MgCdCl4 (P2/m)

The starting structure is that of CdCl2 (R-3m), with 1/2 of the Cd replaced by Mg in one ordered arrangement.

Structure relaxed by PBE+D3(BJ) in the program VASP. Also run on that structure: G0W0@PBE (ABINIT) and GLLB-SC (GPAW). Relaxed separately: the machine-learned potential PET-OMat-S+D3(BJ).

Computing times, on virtual CPUs of a shared server
Method | k-points | One run
PBE+D3(BJ) (VASP) | 5×7×4 | not given
GLLB-SC (GPAW) | 5×7×4 | 2.2 min on 2 CPUs
HSE06@PBE (GPAW) | 3×4×3 | 1.8 min on 2 CPUs
G0W0@PBE (ABINIT) | 2×3×2 | not given
PET-OMat-S+D3(BJ) | n/a | under 1 s on 1 CPU
One run is the wall time to compute the 6-atom cell from scratch, at fixed geometry with those k-points, plus any analysis of its bands, orbitals and charges, which differs between methods.

The G0W0@PBE gap is rough, as its k-mesh is coarse.

The crystal is monoclinic (P2/m). Its primitive cell in POSCAR format:
MgCdCl4
1.0
6.2298 0 -0.0241
0 3.7274 0
-2.2177 0 6.1165
Mg Cl Cd
1 4 1
Direct
0 0.5 0.5
0.2386 0 0.7316
0.7614 0 0.2684
0.244 0.5 0.2632
0.756 0.5 0.7368
0 0 0

Mg has 6 Cl at 2.51 to 2.53 Å; Cd has 6 Cl at 2.63 to 2.65 Å.

Property | Method and value
Band gap (eV) | PBE+D3(BJ) gives 3.84, G0W0@PBE gives 6.13, GLLB-SC gives 6.31
Formation energy (eV/atom) | PBE+D3(BJ) gives −1.581, PET-OMat-S+D3(BJ) gives −1.741
Volume per atom (Å³) | PBE+D3(BJ) gives 23.64, PET-OMat-S+D3(BJ) gives 23.74
Mean static permittivity | PBE+D3(BJ) gives 6.3
Bulk modulus (GPa) | PBE+D3(BJ) gives 22, PET-OMat-S+D3(BJ) gives 21
Harmonic-mean electron mass (m_e) | PBE+D3(BJ) gives 0.421, GLLB-SC gives 0.497

In PBE+D3(BJ) the gap is direct; the valence edge is mainly Cl p; the conduction edge is mainly Cd s and Cl p.

At 0 K, PBE+D3(BJ) finds no imaginary vibration at the zone centre.